Relaxed structures: LaScZn4

In LaScZn4, every Zn atom was replaced by Ga or In. Each began in the structure of LaScZn4, and the atoms and the lattice relaxed within its symmetry.

LaScZn4 (P6/mmm), relaxed in PBEsol (our DFT code):
{"group": "P6/mmm", "cell": {"a": 4.346, "c": 7.167}, "sites": [["La", "1a", 0, 0, 0], ["Sc", "1b", 0, 0, 0.5], ["Zn", "4h", "1/3", "2/3", 0.3017]]}

LaScZn4 (P6/mmm), relaxed in LDA (VASP):
{"group": "P6/mmm", "cell": {"a": 4.294, "c": 7.095}, "sites": [["La", "1a", 0, 0, 0], ["Sc", "1b", 0, 0, 0.5], ["Zn", "4h", "1/3", "2/3", 0.3027]]}

LaScZn4 (P6/mmm), relaxed in SOGGA11 (VASP):
{"group": "P6/mmm", "cell": {"a": 4.498, "c": 7.412}, "sites": [["La", "1a", 0, 0, 0], ["Sc", "1b", 0, 0, 0.5], ["Zn", "4h", "1/3", "2/3", 0.2992]]}

LaScZn4 (P6/mmm), relaxed in r2SCAN+SOC (our DFT code):
{"group": "P6/mmm", "cell": {"a": 4.38, "c": 7.276}, "sites": [["La", "1a", 0, 0, 0], ["Sc", "1b", 0, 0, 0.5], ["Zn", "4h", "1/3", "2/3", 0.3037]]}

LaScZn4 (P6/mmm), relaxed in HSE06 (our DFT code):
{"group": "P6/mmm", "cell": {"a": 4.429, "c": 7.333}, "sites": [["La", "1a", 0, 0, 0], ["Sc", "1b", 0, 0, 0.5], ["Zn", "4h", "1/3", "2/3", 0.3019]]}

LaScZn4 (P6/mmm), relaxed in HSE12+SOC (our DFT code):
{"group": "P6/mmm", "cell": {"a": 4.43, "c": 7.334}, "sites": [["La", "1a", 0, 0, 0], ["Sc", "1b", 0, 0, 0.5], ["Zn", "4h", "1/3", "2/3", 0.3023]]}

LaScGa4 (P6/mmm), unstable to distortion according to a learned potential, relaxed in PBEsol (our DFT code):
{"group": "P6/mmm", "cell": {"a": 4.364, "c": 7.148}, "sites": [["Ga", "4h", "1/3", "2/3", 0.2857], ["La", "1a", 0, 0, 0], ["Sc", "1b", 0, 0, 0.5]]}

LaScGa4 (P6/mmm), unstable to distortion according to a learned potential, relaxed in LDA (VASP):
{"group": "P6/mmm", "cell": {"a": 4.307, "c": 7.112}, "sites": [["Ga", "4h", "1/3", "2/3", 0.2863], ["La", "1a", 0, 0, 0], ["Sc", "1b", 0, 0, 0.5]]}

LaScGa4 (P6/mmm), unstable to distortion according to a learned potential, relaxed in r2SCAN+SOC (our DFT code):
{"group": "P6/mmm", "cell": {"a": 4.353, "c": 7.429}, "sites": [["Ga", "4h", "1/3", "2/3", 0.2847], ["La", "1a", 0, 0, 0], ["Sc", "1b", 0, 0, 0.5]]}

LaScGa4 (P6/mmm), unstable to distortion according to a learned potential, relaxed in HSE06 (our DFT code):
{"group": "P6/mmm", "cell": {"a": 4.397, "c": 7.289}, "sites": [["Ga", "4h", "1/3", "2/3", 0.2847], ["La", "1a", 0, 0, 0], ["Sc", "1b", 0, 0, 0.5]]}

LaScGa4 (P6/mmm), unstable to distortion according to a learned potential, relaxed in HSE12+SOC (our DFT code):
{"group": "P6/mmm", "cell": {"a": 4.389, "c": 7.29}, "sites": [["Ga", "4h", "1/3", "2/3", 0.2848], ["La", "1a", 0, 0, 0], ["Sc", "1b", 0, 0, 0.5]]}

LaScIn4 (P6/mmm), relaxed in PBEsol (our DFT code):
{"group": "P6/mmm", "cell": {"a": 4.926, "c": 7.058}, "sites": [["In", "4h", "1/3", "2/3", 0.2758], ["La", "1a", 0, 0, 0], ["Sc", "1b", 0, 0, 0.5]]}

LaScIn4 (P6/mmm), relaxed in LDA (VASP):
{"group": "P6/mmm", "cell": {"a": 4.868, "c": 6.998}, "sites": [["In", "4h", "1/3", "2/3", 0.2766], ["La", "1a", 0, 0, 0], ["Sc", "1b", 0, 0, 0.5]]}

LaScIn4 (P6/mmm), relaxed in SOGGA11 (VASP):
{"group": "P6/mmm", "cell": {"a": 5.089, "c": 7.19}, "sites": [["In", "4h", "1/3", "2/3", 0.2738], ["La", "1a", 0, 0, 0], ["Sc", "1b", 0, 0, 0.5]]}

LaScIn4 (P6/mmm), relaxed in r2SCAN+SOC (our DFT code):
{"group": "P6/mmm", "cell": {"a": 4.963, "c": 7.198}, "sites": [["In", "4h", "1/3", "2/3", 0.2787], ["La", "1a", 0, 0, 0], ["Sc", "1b", 0, 0, 0.5]]}

LaScIn4 (P6/mmm), relaxed in HSE06 (our DFT code):
{"group": "P6/mmm", "cell": {"a": 4.957, "c": 7.198}, "sites": [["In", "4h", "1/3", "2/3", 0.2768], ["La", "1a", 0, 0, 0], ["Sc", "1b", 0, 0, 0.5]]}

LaScIn4 (P6/mmm), relaxed in HSE12+SOC (our DFT code):
{"group": "P6/mmm", "cell": {"a": 4.944, "c": 7.198}, "sites": [["In", "4h", "1/3", "2/3", 0.2772], ["La", "1a", 0, 0, 0], ["Sc", "1b", 0, 0, 0.5]]}
